K2NiSe2 (Immm)

The starting structure is a calculated one from the Alexandria database (agm002217552).

The geometry is from r2SCAN (our DFT code, 500 eV cutoff) under symmetry constraints. Single-point runs followed with the hybrid HSE06 (our DFT code). Values from PBEsol (our DFT code) and the machine-learned potential MACE-MPA-0 follow a separate relaxation.

Computing times, on virtual CPUs of a shared AMD EPYC server
Method | k-points | One run
r2SCAN (our DFT code) | 8×8×8 | 58 s on 1 CPU
r2SCAN (GPAW) | 8×8×8 | not given
PBEsol (our DFT code) | 8×8×8 | 36 s on 1 CPU
TM (VASP) | 8×8×8 | not given
r2SCAN+rVV10 (our DFT code) | 8×8×8 | 34 s on 1 CPU
HSE06 (our DFT code) | 5×5×5 | 36 s on 2 CPUs
HISS (our DFT code) | 5×5×5 | 40 s on 2 CPUs
MACE-MPA-0 | n/a | under 1 s on 1 CPU
One run is the wall time to compute the 5-atom cell from scratch, at fixed geometry with those k-points, plus any analysis of its bands, orbitals and charges, which differs between methods.

The properties listed below are for a state with no moment on Ni.

The crystal is orthorhombic (Immm). Its primitive cell in extended XYZ format, in Å:
5
Lattice="3.5761 0 0 -1.7881 3.6931 4.8488 1.7881 -3.6931 4.8488" pbc="T T T"
K 0 0 2.964
K 0 0 6.734
Ni 1.788 0 0
Se 1.788 -2.146 4.849
Se 1.788 2.146 4.849

Property | Method and value
Band gap (eV) | r2SCAN gives 0.73, HSE06 gives 1.98, PBEsol gives 0.36
Formation energy (eV/atom) | r2SCAN gives −0.966, PBEsol gives −0.800, MACE-MPA-0 gives −0.819
Volume per atom (Å³) | r2SCAN gives 25.62, PBEsol gives 24.93, MACE-MPA-0 gives 26.66
Bulk modulus (GPa) | PBEsol gives 33, MACE-MPA-0 gives 24
Harmonic-mean electron mass (m_e) | r2SCAN gives 0.714, PBEsol gives 0.622
Shear modulus (GPa) | PBEsol gives 16, MACE-MPA-0 gives 12
Debye temperature from elasticity (K) | PBEsol gives 229, MACE-MPA-0 gives 204
Highest TO phonon at Γ (cm⁻¹) | PBEsol gives 282, MACE-MPA-0 gives 264

In r2SCAN the gap is indirect; the valence edge is mainly Ni d.

At 0 K, PBEsol finds no imaginary vibration at the zone centre.